Relaxed structures: SrCuSF

In SrCuSF, every S atom was replaced by O, Se or Te. Each began in the structure of SrCuSF, and the atoms and the lattice relaxed within its symmetry.

SrCuSF (P4/nmm), relaxed in PBEsol (VASP):
{"group": "P4/nmm", "origin": 2, "cell": {"a": 3.904, "c": 8.561}, "sites": [["Cu", "2b", 0.25, 0.75, 0.5], ["F", "2a", 0.25, 0.75, 0], ["S", "2c", 0.25, 0.25, 0.3399], ["Sr", "2c", 0.25, 0.25, 0.8288]]}

SrCuSF (P4/nmm), relaxed in vdW-DF3-opt2 (Quantum ESPRESSO):
{"group": "P4/nmm", "origin": 2, "cell": {"a": 3.929, "c": 8.584}, "sites": [["Cu", "2b", 0.25, 0.75, 0.5], ["F", "2a", 0.25, 0.75, 0], ["S", "2c", 0.25, 0.25, 0.3368], ["Sr", "2c", 0.25, 0.25, 0.8295]]}

SrCuSF (P4/nmm), relaxed in r2SCAN+D3(BJ) (VASP):
{"group": "P4/nmm", "origin": 2, "cell": {"a": 3.916, "c": 8.607}, "sites": [["Cu", "2b", 0.25, 0.75, 0.5], ["F", "2a", 0.25, 0.75, 0], ["S", "2c", 0.25, 0.25, 0.339], ["Sr", "2c", 0.25, 0.25, 0.8297]]}

SrCuSF (P4/nmm), relaxed in BLYP+D3(BJ) (SIESTA):
{"group": "P4/nmm", "origin": 2, "cell": {"a": 3.945, "c": 8.628}, "sites": [["Cu", "2b", 0.25, 0.75, 0.5], ["F", "2a", 0.25, 0.75, 0], ["S", "2c", 0.25, 0.25, 0.3341], ["Sr", "2c", 0.25, 0.25, 0.8287]]}

SrCuOF (P4/nmm), unstable to distortion according to a learned potential, relaxed in PBEsol (VASP):
{"group": "P4/nmm", "origin": 2, "cell": {"a": 3.605, "c": 8.197}, "sites": [["Cu", "2b", 0.25, 0.75, 0.5], ["F", "2a", 0.25, 0.75, 0], ["O", "2c", 0.25, 0.25, 0.3435], ["Sr", "2c", 0.25, 0.25, 0.8084]]}

SrCuOF (P4/nmm), unstable to distortion according to a learned potential, relaxed in vdW-DF3-opt2 (Quantum ESPRESSO):
{"group": "P4/nmm", "origin": 2, "cell": {"a": 3.607, "c": 8.266}, "sites": [["Cu", "2b", 0.25, 0.75, 0.5], ["F", "2a", 0.25, 0.75, 0], ["O", "2c", 0.25, 0.25, 0.3379], ["Sr", "2c", 0.25, 0.25, 0.8095]]}

SrCuOF (P4/nmm), unstable to distortion according to a learned potential, relaxed in r2SCAN+D3(BJ) (VASP):
{"group": "P4/nmm", "origin": 2, "cell": {"a": 3.596, "c": 8.249}, "sites": [["Cu", "2b", 0.25, 0.75, 0.5], ["F", "2a", 0.25, 0.75, 0], ["O", "2c", 0.25, 0.25, 0.3417], ["Sr", "2c", 0.25, 0.25, 0.8085]]}

SrCuOF (P4/nmm), unstable to distortion according to a learned potential, relaxed in BLYP+D3(BJ) (SIESTA):
{"group": "P4/nmm", "origin": 2, "cell": {"a": 3.625, "c": 8.38}, "sites": [["Cu", "2b", 0.25, 0.75, 0.5], ["F", "2a", 0.25, 0.75, 0], ["O", "2c", 0.25, 0.25, 0.3366], ["Sr", "2c", 0.25, 0.25, 0.8097]]}

SrCuTeF (P4/nmm), relaxed in PBEsol (VASP):
{"group": "P4/nmm", "origin": 2, "cell": {"a": 4.204, "c": 9.073}, "sites": [["Cu", "2b", 0.25, 0.75, 0.5], ["F", "2a", 0.25, 0.75, 0], ["Sr", "2c", 0.25, 0.25, 0.8518], ["Te", "2c", 0.25, 0.25, 0.3255]]}

SrCuSeF (P4/nmm), held on the lattice of SrCuSF, relaxed in PBEsol (VASP):
{"group": "P4/nmm", "origin": 2, "cell": {"a": 3.904, "c": 8.562}, "sites": [["Cu", "2b", 0.25, 0.75, 0.5], ["F", "2a", 0.25, 0.75, 0], ["Se", "2c", 0.25, 0.25, 0.3271], ["Sr", "2c", 0.25, 0.25, 0.8343]]}

SrCuSeF (P4/nmm), held on the lattice of SrCuSF, relaxed in r2SCAN+D3(BJ) (VASP):
{"group": "P4/nmm", "origin": 2, "cell": {"a": 3.916, "c": 8.607}, "sites": [["Cu", "2b", 0.25, 0.75, 0.5], ["F", "2a", 0.25, 0.75, 0], ["Se", "2c", 0.25, 0.25, 0.3271], ["Sr", "2c", 0.25, 0.25, 0.8352]]}
